Zr2HfNbO8 (I-42m)

This crystal was derived from ZrTiO4 (P-4m2; itself made from ZrO2 by substitution) by replacing Ti by Nb, then replacing 50% of the Nb by Hf in an ordered pattern.

PBE: plane-wave DFT (VASP), gave the structure
SevenNet-0: machine-learned potential, relaxed for itself

Computing times, on virtual CPUs of a shared server
Method | k-points | One run
PBE (VASP) | 6×6×6 | 3.1 min on 1 CPU
rSCAN (VASP) | 6×6×6 | 4.7 min on 2 CPUs
SevenNet-0 | n/a | under 1 s on 1 CPU
One run is the wall time to compute the 12-atom cell from scratch, at fixed geometry with those k-points, plus any analysis of its bands, orbitals and charges, which differs between methods.

A machine-learned potential finds that this structure, once disturbed, distorts and gains at least 12 meV per atom. The density of states is a broadened average over interpolated bands, and can be 20% or more from the value at the Fermi level itself. The orbitals' densities at the program's own Fermi level add up to more than the PBE density of states. Two such values in three are over 10% too low, and some by half.

Formation energy (eV/atom): PBE gives −3.162, SevenNet-0 gives −3.117
Volume per atom (Å³): PBE gives 11.36, SevenNet-0 gives 11.49
Density of states within 0.4 eV of E_F (states/eV per atom): PBE gives 0.34

It has no band gap in PBE, and the states at the Fermi level are mainly Nb d.

At 0 K, SevenNet-0 finds it unstable against strain.

The crystal is tetragonal (I-42m). Its primitive cell in POSCAR format:
Zr2HfNbO8
1.0
-3.6083 3.6083 0
3.6083 3.6083 0
0 -3.6083 -5.2334
O Hf Nb Zr
8 1 1 2
Direct
0.5819 0.0819 0.6884
0.1065 0.6065 0.6884
0.3721 0.8721 0.1944
0.8223 0.3223 0.1944
0.9181 0.8935 0.3116
0.3935 0.4181 0.3116
0.1279 0.1777 0.8056
0.6777 0.6279 0.8056
0.75 0.25 0.5
0.25 0.75 0.5
0 0 0
0.5 0.5 0